Computed properties of AlIn3O6 (Imm2)

This crystal was built from Ga2O3 (P63/mmc) by replacing Ga by Al, then replacing 75% of the Al by In in an ordered pattern.

HSE06: hybrid DFT, gave the structure
r2SCAN: meta-GGA DFT, relaxed for itself
SevenNet-0: machine-learned potential, relaxed for itself

Computing times, on virtual CPUs of a shared AMD EPYC server
Method | k-points | One run
HSE06 | 7×7×7 | 76 s on 16 CPUs
r2SCAN | 7×7×7 | 3.8 min on 1 CPU
r2SCAN+D3(BJ) | 7×7×7 | 2 min on 1 CPU
HSEsol | 5×5×5 | 74 s on 6 CPUs
SevenNet-0 | n/a | under 1 s on 1 CPU
One run is the wall time to compute the 20-atom cell from scratch, at fixed geometry with those k-points, plus any analysis of its bands, orbitals and charges, which differs between methods. Semilocal runs correct the energies, forces and stresses of HSEsol for a coarse k-mesh, and a single run's time leaves them out.

A machine-learned potential finds that this structure, once disturbed, distorts and gains at least 11 meV per atom.

Property | HSE06 | r2SCAN | SevenNet-0
Band gap (eV) | 2.59 | 1.62 | n/a
Formation energy (eV/atom) | −1.760 | −1.957 | −1.758
Volume per atom (Å³) | 12.71 | 12.70 | 13.28
Harmonic-mean electron mass (m_e) | n/a | 0.228 | n/a

In HSE06 the gap is indirect.

At 0 K, PBEsol in a DFT program finds it unstable, with imaginary vibration at the zone centre (down to 80i cm⁻¹).

data_AlIn3O6
_symmetry_space_group_name_H-M 'Imm2'
_symmetry_Int_Tables_number 44
_cell_length_a 3.164
_cell_length_b 24.237
_cell_length_c 6.627
_cell_angle_alpha 90
_cell_angle_beta 90
_cell_angle_gamma 90
loop_
_atom_site_label
_atom_site_fract_x
_atom_site_fract_y
_atom_site_fract_z
O1 0 0 0.9394
O2 0.5 0 0.4347
O3 0 0.2263 0.0552
O4 0 0.4091 0.6253
O5 0 0.0872 0.6457
O6 0 0.3333 0.2915
O7 0 0.1656 0.4323
In1 0 0.1263 0.9689
Al1 0 0.3685 0.0492
In2 0.5 0 0.1305
In3 0 0 0.6277
In4 0 0.2484 0.3658

Al has 5 O at 1.82 to 2.02 Å.